Relaxed structures: Ge4HfSnO8

In Ge4HfSnO8, every Hf atom was replaced by Ti or W. Each began in the structure of Ge4HfSnO8, and the atoms and the lattice relaxed within its symmetry.

Ge4TiSnO8 (P2/m), held on the lattice of Ge4HfSnO8, relaxed in PBEsol (VASP):
{"group": "P2/m", "cell": {"a": 7.036, "b": 3.128, "c": 9.065, "beta": 90.09}, "sites": [["Ge", "2n", 0.0987, 0.5, 0.3274], ["Ge", "2n", 0.4132, 0.5, 0.8146], ["O", "2m", 0.1583, 0, 0.1965], ["O", "2m", 0.3534, 0, 0.6865], ["O", "2n", 0.1557, 0.5, 0.909], ["O", "2n", 0.3549, 0.5, 0.4171], ["Sn", "1a", 0, 0, 0], ["Ti", "1g", 0.5, 0, 0.5]]}
